Relaxed structures: MoSTe

In MoSTe, one S atom in 8 was replaced by P, As or Se. All runs used one cell of 24 atoms, in which the atoms and the lattice relaxed.

P substituting for S in MoSTe (P-6m2), 1 in 8, spin-polarized, relaxed in r2SCAN+rVV10 (VASP):
{"group": "P3m1", "cell": {"a": 6.698, "c": 13.166}, "sites": [["Mo", "1a", 0, 0, 0.4977], ["Mo", "1c", "2/3", "1/3", 0.0035], ["Mo", "3d", 0.0005, 0.5002, 0.4977], ["Mo", "3d", 0.1665, 0.333, 0.0019], ["P", "1a", 0, 0, 0.1167], ["S", "1a", 0, 0, 0.8881], ["S", "3d", 0.001, 0.5005, 0.1158], ["S", "3d", 0.5018, 0.0037, 0.8884], ["Te", "1c", "2/3", "1/3", 0.3553], ["Te", "1c", "2/3", "1/3", 0.6405], ["Te", "3d", 0.1663, 0.3327, 0.3548], ["Te", "3d", 0.1667, 0.3333, 0.6408]]}

P substituting for S in MoSTe (P-6m2), 1 in 8, spin-polarized, relaxed in rev-vdW-DF2 (VASP):
{"group": "P3m1", "cell": {"a": 6.685, "c": 13.042}, "sites": [["Mo", "1a", 0, 0, 0.4974], ["Mo", "1c", "2/3", "1/3", 0.0037], ["Mo", "3d", 0.0005, 0.5002, 0.4974], ["Mo", "3d", 0.1667, 0.3333, 0.0021], ["P", "1a", 0, 0, 0.1198], ["S", "1a", 0, 0, 0.8867], ["S", "3d", 0.001, 0.5005, 0.1179], ["S", "3d", 0.5017, 0.0035, 0.8866], ["Te", "1c", "2/3", "1/3", 0.3523], ["Te", "1c", "2/3", "1/3", 0.643], ["Te", "3d", 0.1663, 0.3326, 0.3517], ["Te", "3d", 0.1667, 0.3333, 0.6433]]}

As substituting for S in MoSTe (P-6m2), 1 in 8, relaxed in r2SCAN+rVV10 (VASP):
{"group": "P3m1", "cell": {"a": 6.713, "c": 13.205}, "sites": [["As", "1a", 0, 0, 0.125], ["Mo", "1a", 0, 0, 0.4983], ["Mo", "1c", "2/3", "1/3", 0.0017], ["Mo", "3d", 0.1684, 0.3368, 0.9997], ["Mo", "3d", 0.5, 0, 0.4987], ["S", "1a", 0, 0, 0.8892], ["S", "3d", 0.0011, 0.5006, 0.1134], ["S", "3d", 0.502, 0.0039, 0.8867], ["Te", "1c", "2/3", "1/3", 0.3565], ["Te", "1c", "2/3", "1/3", 0.641], ["Te", "3d", 0.1666, 0.3331, 0.6411], ["Te", "3d", 0.1667, 0.3334, 0.3565]]}

As substituting for S in MoSTe (P-6m2), 1 in 8, relaxed in rev-vdW-DF2 (VASP):
{"group": "P3m1", "cell": {"a": 6.699, "c": 13.086}, "sites": [["As", "1a", 0, 0, 0.1279], ["Mo", "1a", 0, 0, 0.4982], ["Mo", "1c", "2/3", "1/3", 0.0017], ["Mo", "3d", 0.1685, 0.3371, 0.9996], ["Mo", "3d", 0.5, 0, 0.4987], ["S", "1a", 0, 0, 0.8874], ["S", "3d", 0.0012, 0.5006, 0.1153], ["S", "3d", 0.5019, 0.0039, 0.8847], ["Te", "1c", "2/3", "1/3", 0.3537], ["Te", "1c", "2/3", "1/3", 0.6437], ["Te", "3d", 0.1666, 0.3331, 0.6438], ["Te", "3d", 0.1667, 0.3333, 0.3538]]}

Se substituting for S in MoSTe (P-6m2), 1 in 8, relaxed in r2SCAN+rVV10 (VASP):
{"group": "P3m1", "cell": {"a": 6.71, "c": 13.375}, "sites": [["Mo", "1a", 0, 0, 0.5007], ["Mo", "1c", "2/3", "1/3", 0.9981], ["Mo", "3d", 0.1687, 0.3373, 0.998], ["Mo", "3d", 0.5002, 0.0004, 0.501], ["S", "1a", 0, 0, 0.888], ["S", "3d", 0.0003, 0.5001, 0.1105], ["S", "3d", 0.5003, 0.0006, 0.8852], ["Se", "1a", 0, 0, 0.1218], ["Te", "1c", "2/3", "1/3", 0.3606], ["Te", "1c", "2/3", "1/3", 0.641], ["Te", "3d", 0.1666, 0.3332, 0.6408], ["Te", "3d", 0.167, 0.3339, 0.3612]]}

Se substituting for S in MoSTe (P-6m2), 1 in 8, relaxed in rev-vdW-DF2 (VASP):
{"group": "P3m1", "cell": {"a": 6.7, "c": 13.251}, "sites": [["Mo", "1a", 0, 0, 0.5006], ["Mo", "1c", "2/3", "1/3", 0.9982], ["Mo", "3d", 0.1687, 0.3373, 0.998], ["Mo", "3d", 0.5003, 0.0006, 0.5009], ["S", "1a", 0, 0, 0.8861], ["S", "3d", 0.0003, 0.5002, 0.1124], ["S", "3d", 0.5003, 0.0007, 0.8833], ["Se", "1a", 0, 0, 0.1241], ["Te", "1c", "2/3", "1/3", 0.3578], ["Te", "1c", "2/3", "1/3", 0.6437], ["Te", "3d", 0.1666, 0.3332, 0.6434], ["Te", "3d", 0.167, 0.334, 0.3585]]}
